Ag2SrTa2Te7 (I4/mmm)

This crystal was built from Li2SrTa2Se7 (I4/mmm; itself made from Li2SrNb2O7 by substitution) by replacing Se by Te, then replacing Li by Ag.

We optimised the atoms and lattice with plane-wave PBEsol in VASP, keeping the symmetry.

Computing times, on virtual CPUs of a shared server
Method | k-points | One run
PBEsol (VASP) | 6×6×6 | 2.6 min on 6 CPUs
One run is the wall time to compute the 12-atom cell from scratch, at fixed geometry with those k-points, plus any analysis of its bands, orbitals and charges, which differs between methods.

A machine-learned potential finds that this structure, once disturbed, distorts and gains at least 141 meV per atom. The density of states is a broadened average over interpolated bands, and can be 20% or more from the value at the Fermi level itself.

The crystal is tetragonal (I4/mmm). Its primitive cell in extended XYZ format, in Å:
12
Lattice="0 -5.4723 0 -5.4723 0 0 2.7362 -2.7362 -11.7547" pbc="T T T"
Ag -2.736 -5.472 -5.877
Ag 0 -2.736 -5.877
Te -2.736 -5.472 -8.96
Te 0 -2.736 -8.96
Te 0 -5.472 -6.217
Te -2.736 -5.472 -2.795
Te -2.736 -2.736 -5.538
Te -2.736 -2.736 0
Te 0 -2.736 -2.795
Sr 0 0 0
Ta -2.736 -2.736 -2.661
Ta 0 -5.472 -9.094

Property | PBEsol
Formation energy (eV/atom) | −0.165
Volume per atom (Å³) | 29.33
Density of states within 0.4 eV of E_F (states/eV per atom) | 0.49

It has no band gap in PBEsol, and the states at the Fermi level are mainly Te p and Ta d. The machine-learned potential SevenNet-l3i5 has no result, as it relaxes the crystal to another structure.